CoNi2Ti2As4 (Cmce)

The starting structure is that of Hf2Ni3Si4 (Cmce), with the Ni on one of its sites replaced by Co, Si replaced by As, and Hf replaced by Ti.

Method
VASP relaxed the atoms and the lattice in PBE, with PBE PAW potentials (Ti_pv, Co, Ni_pv, As), a 520 eV cutoff, Gaussian smearing of 0.1 eV and 5×5×4 k-points along the computed cell's own vectors. The spins are collinear and spin–orbit coupling is left out, so no moment has an orbital part. An atom's moment is the part within a sphere round it, so the atoms' moments needn't add up to the cell's.

Computing times, on virtual CPUs of a shared Intel Xeon server
Method | k-points | Work | Runs | Total CPU time
PBE (VASP) | 5×5×4 | 1 cell of 18 atoms, relaxed | 11 | 5.9 h
A total includes any relaxation, mostly from another method's geometry, and further runs for band edges, spin states, other properties or references, whose cells and meshes can differ.

A machine-learned potential finds that the relaxed structure, once disturbed, distorts and gains about 37 meV per atom or more. The PBE formation energy is against the pure elements, each relaxed by the same method, and has no fitted corrections. In a test on known compounds, such values lay typically 0.05 eV per atom from measured enthalpies, and over 0.18 in one case of ten. It doesn't show whether the crystal is stable against other compounds.

Structure
The crystal is orthorhombic, Cmce (No. 64), with a = 5.789 Å, b = 13.002 Å, c = 6.930 Å. These and the sites are of the conventional cell, and the computed one has 18 atoms.

Element | Site | Position | Spin moment in PBE (μB)
Ti | 8f | 0, 0.3946, 0.0842 | 0.00
Co | 4a | 0, 0, 0 | 0.00
Ni | 8e | 1/4, 0.2259, 1/4 | 0.00
As | 8f | 0, 0.3142, 0.4584 | 0.00
As | 8e | 1/4, 0.0455, 1/4 | 0.00

Results
Property | Method and value
Net spin moment of the 18-atom cell | PBE gives 0.00 μB
Formation energy | PBE gives −0.400 eV/atom
Volume | PBE gives 14.49 Å³ per atom

In PBE the state given has no atom with a moment of 0.1 μB or more, and no gap or one of under 0.1 eV. Its spins started with sizes of 2.5 μB on Co and 1.5 μB on Ni. The crystal was first relaxed from a start with parallel spins, and two other patterns of signs were then tried at that geometry. Both ended with much the same moments as the first. An order that wasn't tried may lie lower. The relaxation kept the symmetry of the atoms and their starting spins. Any distortions of under 0.02 Å were then averaged out.